Computed properties of NbCu2Pt (P4/mmm)

NbCu2Pt was modelled from NbRu2Pt (P4/mmm) by replacing Ru by Cu.

How was it computed?
Our DFT code relaxed the cell in r2SCAN, with our DFT code's soft PAW datasets, plane waves to 500 eV, Gaussian smearing of 0.1 eV. A copy was also relaxed with PBEsol (our DFT code).

Computing times, on virtual CPUs of a shared AMD EPYC server
Method | k-points | One run
r2SCAN (our DFT code) | 10×10×10 | 43 s on 1 CPU
PBEsol (our DFT code) | 10×10×10 | 19 s on 1 CPU
TM (VASP) | 10×10×10 | not given
LAK (VASP) | 10×10×10 | not given
HSE06 (our DFT code) | 8×8×8 | 41 s on 4 CPUs
One run is the wall time to compute the 4-atom cell from scratch, at fixed geometry with those k-points, plus any analysis of its bands, orbitals and charges, which differs between methods.

A machine-learned potential finds that this structure, once disturbed, distorts and gains at least 246 meV per atom. The plasma energy is the unscreened one, from the bands' slopes on the Fermi surface, which was sampled on a fine grid of its own, and not on the k-mesh. It is not the plasmon's energy, which is shifted by transitions between bands. Among metals that have been measured, Drude fits to optical data mostly come within 10% of such values for simple and noble metals. They are up to about 40% lower for transition metals and their compounds, and lower still for strongly correlated ones. The mean over directions is a root mean square. Spin-orbit coupling can matter with Pt: in tests on metals with 5d elements, it lowered the plasma energy by 5% typically and 17% at most. The product ρλ of resistivity and mean free path follows from the Fermi surface alone, which was sampled on a fine grid of its own, and not on the k-mesh. It assumes one mean free path λ for all electrons, and gives neither ρ nor λ by itself. The smaller it is, the less resistivity a thin film's or wire's surfaces add. As a guide to real films it is rough: among metals that have been measured, fits to resistivity against thickness match it for some, and are larger for most, at times tenfold. The mean over directions is a harmonic one. Spin-orbit coupling can matter with Pt: in tests on W and Pt, it raised ρλ by 10 to 25%.

Where are the atoms?
The crystal is tetragonal (P4/mmm). Its primitive cell in fractional coordinates:
a, b, c = 3.761, 3.761, 4.075 Å; α, β, γ = 90°, 90°, 90°
Nb 0 0 0
Cu 0 0.5 0.5
Cu 0.5 0 0.5
Pt 0.5 0.5 0

What is known of its stability?
At 0 K, PBEsol finds no imaginary vibration at the zone centre, though the machine-learned potential PET-MAD-S 1.6 finds it unstable, with imaginary vibration in a supercell of 32 atoms (down to 59i cm⁻¹).

What does the calculation predict?
Property | r2SCAN | PBEsol
Formation energy (eV/atom) | −0.021 | 0.000
Volume per atom (Å³) | 14.41 | 14.12
Drude plasma energy (mean over directions), in eV | 5.77 | 5.33
Resistivity times mean free path, ρλ (mean over directions), in 10⁻¹⁶ Ω m² | 6.44 | 6.70

It has no band gap in r2SCAN. It has none in HSE06 either.